Relaxed structures: In4AlP2As3

In In4AlP2As3, every P atom was replaced by N or Sb. Each began in the structure of In4AlP2As3, and the atoms and the lattice relaxed within its symmetry.

In4AlP2As3 (R3m), relaxed in r2SCAN+D3(BJ) (VASP):
{"group": "R3m", "cell": {"a": 4.175, "c": 51.357}, "sites": [["Al", "3a", 0, 0, 0.4513], ["As", "3a", 0, 0, 0.001], ["As", "3a", 0, 0, 0.1989], ["As", "3a", 0, 0, 0.4038], ["In", "3a", 0, 0, 0.052], ["In", "3a", 0, 0, 0.25], ["In", "3a", 0, 0, 0.6492], ["In", "3a", 0, 0, 0.847], ["P", "3a", 0, 0, 0.5997], ["P", "3a", 0, 0, 0.7971]]}

In4AlN2As3 (R3m), unstable to distortion according to a learned potential, relaxed in r2SCAN+D3(BJ) (VASP):
{"group": "R3m", "cell": {"a": 3.877, "c": 49.478}, "sites": [["Al", "3a", 0, 0, 0.457], ["As", "3a", 0, 0, 0.2002], ["As", "3a", 0, 0, 0.4081], ["As", "3a", 0, 0, 0.9991], ["In", "3a", 0, 0, 0.0511], ["In", "3a", 0, 0, 0.2533], ["In", "3a", 0, 0, 0.6417], ["In", "3a", 0, 0, 0.8427], ["N", "3a", 0, 0, 0.5981], ["N", "3a", 0, 0, 0.7986]]}

In4AlSb2As3 (R3m), relaxed in r2SCAN+D3(BJ) (VASP):
{"group": "R3m", "cell": {"a": 4.372, "c": 53.523}, "sites": [["Al", "3a", 0, 0, 0.5531], ["As", "3a", 0, 0, 0.5988], ["As", "3a", 0, 0, 0.8015], ["As", "3a", 0, 0, 0.9971], ["In", "3a", 0, 0, 0.1507], ["In", "3a", 0, 0, 0.3462], ["In", "3a", 0, 0, 0.7525], ["In", "3a", 0, 0, 0.9479], ["Sb", "3a", 0, 0, 0.2035], ["Sb", "3a", 0, 0, 0.3988]]}
